Relaxed structures: AlN

Films of AlN with (10-10) faces were cut to different thicknesses. Each has the bulk's composition, and bare surfaces. The in-plane lattice was held at the bulk's, and all atoms relaxed.

The (10-10) surface of AlN (P63/mmc), 8.6 Å film, relaxed in r2SCAN (VASP):
12
Lattice="3.2919 0 0 0 4.127 0 0 0 19.6713" pbc="T T F"
N 1.646 3.095 6.484
Al 1.646 1.032 6.624
Al 0 3.095 7.406
N 0 1.032 7.481
N 0 3.095 9.348
Al 0 1.032 9.392
N 1.646 1.032 10.323
Al 1.646 3.095 10.279
N 1.646 3.095 12.19
Al 1.646 1.032 12.266
Al 0 3.095 13.048
N 0 1.032 13.188

The (10-10) surface of AlN (P63/mmc), 8.6 Å film, relaxed in PBEsol (VASP):
12
Lattice="3.3017 0 0 0 4.1398 0 0 0 19.6713" pbc="T T F"
N 1.651 3.105 6.473
Al 1.651 1.035 6.611
Al 0 3.105 7.403
N 0 1.035 7.475
N 0 3.105 9.348
Al 0 1.035 9.391
N 1.651 1.035 10.324
Al 1.651 3.105 10.28
N 1.651 3.105 12.197
Al 1.651 1.035 12.269
Al 0 3.105 13.061
N 0 1.035 13.198

The (10-10) surface of AlN (P63/mmc), 8.6 Å film, relaxed in PBE (CP2K):
12
Lattice="3.3136 0 0 0 4.1723 0 0 0 19.6713" pbc="T T F"
N 1.657 3.129 6.462
Al 1.657 1.043 6.596
Al 0 3.129 7.393
N 0 1.043 7.464
N 0 3.129 9.347
Al 0 1.043 9.389
N 1.657 1.043 10.325
Al 1.657 3.129 10.282
N 1.657 3.129 12.207
Al 1.657 1.043 12.279
Al 0 3.129 13.075
N 0 1.043 13.209

The (10-10) surface of AlN (P63/mmc), 11.4 Å film, relaxed in r2SCAN (VASP):
16
Lattice="3.2919 0 0 0 4.127 0 0 0 22.5305" pbc="T T F"
N 1.646 3.095 6.489
Al 1.646 1.032 6.626
Al 0 3.095 7.413
N 0 1.032 7.484
Al 0 1.032 9.39
N 0 3.095 9.356
N 1.646 1.032 10.322
Al 1.646 3.095 10.302
Al 1.646 1.032 12.228
N 1.646 3.095 12.208
Al 0 3.095 13.141
N 0 1.032 13.175
N 0 3.095 15.046
Al 0 1.032 15.117
Al 1.646 3.095 15.905
N 1.646 1.032 16.042

The (10-10) surface of AlN (P63/mmc), 11.4 Å film, relaxed in PBEsol (VASP):
16
Lattice="3.3017 0 0 0 4.1398 0 0 0 22.5305" pbc="T T F"
N 1.651 3.105 6.473
Al 1.651 1.035 6.607
Al 0 3.105 7.406
N 0 1.035 7.472
Al 0 1.035 9.384
N 0 3.105 9.351
N 1.651 1.035 10.319
Al 1.651 3.105 10.3
Al 1.651 1.035 12.231
N 1.651 3.105 12.211
Al 0 3.105 13.147
N 0 1.035 13.179
Al 0 1.035 15.125
N 0 3.105 15.058
Al 1.651 3.105 15.923
N 1.651 1.035 16.057

The (10-10) surface of AlN (P63/mmc), 11.4 Å film, relaxed in PBE (CP2K):
16
Lattice="3.3136 0 0 0 4.1723 0 0 0 22.5305" pbc="T T F"
N 1.657 3.129 6.457
Al 1.657 1.043 6.587
Al 0 3.129 7.39
N 0 1.043 7.456
N 0 3.129 9.345
Al 0 1.043 9.377
N 1.657 1.043 10.315
Al 1.657 3.129 10.296
Al 1.657 1.043 12.234
N 1.657 3.129 12.215
N 0 1.043 13.186
Al 0 3.129 13.154
Al 0 1.043 15.14
N 0 3.129 15.074
Al 1.657 3.129 15.943
N 1.657 1.043 16.073

The (10-10) surface of AlN (P63/mmc), 14.3 Å film, relaxed in r2SCAN (VASP):
20
Lattice="3.2919 0 0 0 4.127 0 0 0 25.3896" pbc="T T F"
N 1.646 3.095 6.494
Al 1.646 1.032 6.629
Al 0 3.095 7.42
N 0 1.032 7.487
Al 0 1.032 9.392
N 0 3.095 9.362
N 1.646 1.032 10.325
Al 1.646 3.095 10.31
Al 1.646 1.032 12.225
N 1.646 3.095 12.216
N 0 1.032 13.173
Al 0 3.095 13.164
Al 0 1.032 15.08
N 0 3.095 15.065
N 1.646 1.032 16.028
Al 1.646 3.095 15.998
N 1.646 3.095 17.902
Al 1.646 1.032 17.97
Al 0 3.095 18.76
N 0 1.032 18.895

The (10-10) surface of AlN (P63/mmc), 14.3 Å film, relaxed in PBEsol (VASP):
20
Lattice="3.3017 0 0 0 4.1398 0 0 0 25.3896" pbc="T T F"
N 1.651 3.105 6.474
Al 1.651 1.035 6.607
Al 0 3.105 7.407
N 0 1.035 7.472
Al 0 1.035 9.383
N 0 3.105 9.353
N 1.651 1.035 10.318
Al 1.651 3.105 10.303
Al 1.651 1.035 12.224
N 1.651 3.105 12.215
N 0 1.035 13.174
Al 0 3.105 13.166
Al 0 1.035 15.086
N 0 3.105 15.072
N 1.651 1.035 16.037
Al 1.651 3.105 16.007
N 1.651 3.105 17.917
Al 1.651 1.035 17.983
Al 0 3.105 18.782
N 0 1.035 18.916

The (10-10) surface of AlN (P63/mmc), 14.3 Å film, relaxed in PBE (CP2K):
20
Lattice="3.3136 0 0 0 4.1723 0 0 0 25.3896" pbc="T T F"
N 1.657 3.129 6.454
Al 1.657 1.043 6.582
Al 0 3.129 7.386
N 0 1.043 7.451
N 0 3.129 9.341
Al 0 1.043 9.37
N 1.657 1.043 10.308
Al 1.657 3.129 10.295
Al 1.657 1.043 12.222
N 1.657 3.129 12.214
N 0 1.043 13.176
Al 0 3.129 13.168
Al 0 1.043 15.095
N 0 3.129 15.081
N 1.657 1.043 16.049
Al 1.657 3.129 16.019
N 1.657 3.129 17.939
Al 1.657 1.043 18.003
Al 0 3.129 18.807
N 0 1.043 18.936

The (10-10) surface of AlN (P63/mmc), 17.2 Å film, relaxed in r2SCAN (VASP):
24
Lattice="3.2919 0 0 0 4.127 0 0 0 28.2487" pbc="T T F"
N 1.646 3.095 6.498
Al 1.646 1.032 6.634
Al 0 3.095 7.423
N 0 1.032 7.492
Al 0 1.032 9.397
N 0 3.095 9.366
N 1.646 1.032 10.329
Al 1.646 3.095 10.316
Al 1.646 1.032 12.229
N 1.646 3.095 12.222
N 0 1.032 13.176
Al 0 3.095 13.172
Al 0 1.032 15.077
N 0 3.095 15.073
N 1.646 1.032 16.027
Al 1.646 3.095 16.02
Al 1.646 1.032 17.933
N 1.646 3.095 17.92
N 0 1.032 18.883
Al 0 3.095 18.852
Al 0 1.032 20.825
N 0 3.095 20.756
Al 1.646 3.095 21.614
N 1.646 1.032 21.751

The (10-10) surface of AlN (P63/mmc), 17.2 Å film, relaxed in PBEsol (VASP):
24
Lattice="3.3017 0 0 0 4.1398 0 0 0 28.2487" pbc="T T F"
N 1.651 3.105 6.473
Al 1.651 1.035 6.606
Al 0 3.105 7.406
N 0 1.035 7.471
Al 0 1.035 9.382
N 0 3.105 9.352
N 1.651 1.035 10.317
Al 1.651 3.105 10.303
Al 1.651 1.035 12.222
N 1.651 3.105 12.216
N 0 1.035 13.173
Al 0 3.105 13.169
Al 0 1.035 15.08
N 0 3.105 15.076
N 1.651 1.035 16.033
Al 1.651 3.105 16.026
Al 1.651 1.035 17.945
N 1.651 3.105 17.932
N 0 1.035 18.897
Al 0 3.105 18.867
Al 0 1.035 20.843
N 0 3.105 20.777
Al 1.651 3.105 21.642
N 1.651 1.035 21.776

The (10-10) surface of AlN (P63/mmc), 17.2 Å film, relaxed in PBE (CP2K):
24
Lattice="3.3136 0 0 0 4.1723 0 0 0 28.2487" pbc="T T F"
N 1.657 3.129 6.451
Al 1.657 1.043 6.58
N 0 1.043 7.449
Al 0 3.129 7.384
N 0 3.129 9.339
Al 0 1.043 9.367
N 1.657 1.043 10.304
Al 1.657 3.129 10.292
Al 1.657 1.043 12.216
N 1.657 3.129 12.211
N 0 1.043 13.17
Al 0 3.129 13.166
Al 0 1.043 15.083
N 0 3.129 15.079
N 1.657 1.043 16.038
Al 1.657 3.129 16.032
N 1.657 3.129 17.944
Al 1.657 1.043 17.957
N 0 1.043 18.91
Al 0 3.129 18.881
N 0 3.129 20.8
Al 0 1.043 20.864
Al 1.657 3.129 21.669
N 1.657 1.043 21.797
